Crystal record: Zr2Zn3Si (Pmm2)

This crystal was built from Zr2Zn3Ga (Pmm2) by replacing Ga by Si.

How was it computed?
r2SCAN: meta-GGA DFT (our DFT code), gave the structure
PBEsol: plane-wave DFT (our DFT code), relaxed for itself
SevenNet-0: machine-learned potential, relaxed for itself
SG4: plane-wave DFT (VASP), relaxed for itself

Computing times, on virtual CPUs of a shared Intel Xeon server
Method | k-points | One run
r2SCAN (our DFT code) | 11×8×5 | 3.1 min on 1 CPU
PBEsol (our DFT code) | 11×8×5 | 2.3 min on 1 CPU
SG4 (VASP) | 11×8×5 | not given
HSE12s (our DFT code) | 9×7×4 | 4.3 min on 2 CPUs
SevenNet-0 | n/a | under 1 s on 1 CPU
One run is the wall time to compute the 6-atom cell from scratch, at fixed geometry with those k-points, plus any analysis of its bands, orbitals and charges, which differs between methods.

SG4 is a GGA for solids, built on the semiclassical atom's expansion to fourth order. The density of states is a broadened average over interpolated bands, and can be 20% or more from the value at the Fermi level itself.

Where are the atoms?
data_Zr2Zn3Si
_symmetry_space_group_name_H-M 'Pmm2'
_symmetry_Int_Tables_number 25
_cell_length_a 3.295
_cell_length_b 4.185
_cell_length_c 7.236
_cell_angle_alpha 90
_cell_angle_beta 90
_cell_angle_gamma 90
loop_
_atom_site_label
_atom_site_fract_x
_atom_site_fract_y
_atom_site_fract_z
Zn1 0.5 0 0.335
Zn2 0.5 0 0.6682
Zn3 0.5 0.5 0.8297
Si1 0.5 0.5 0.1613
Zr1 0 0 0.0071
Zr2 0 0.5 0.4901

What is known of its stability?
At 0 K, r2SCAN finds no imaginary vibration at the zone centre, though SevenNet-0 finds it unstable, with imaginary vibration in a supercell of 48 atoms (down to 45i cm⁻¹).

What does the calculation predict?
Property | r2SCAN | PBEsol | SevenNet-0 | SG4
Formation energy (eV/atom) | −0.473 | −0.473 | −0.421 | −0.487
Volume per atom (Å³) | 16.63 | 16.23 | 17.29 | 16.29
Bulk modulus (GPa) | n/a | n/a | 109 | n/a
Density of states at E_F (states/eV per atom) | 0.41 | 0.42 | n/a | 0.42
Highest phonon at Γ (cm⁻¹) | 353 | 352 | 347 | n/a

It has no band gap in r2SCAN, and the states at the Fermi level are mainly Zr d. It has none in HSE12s either.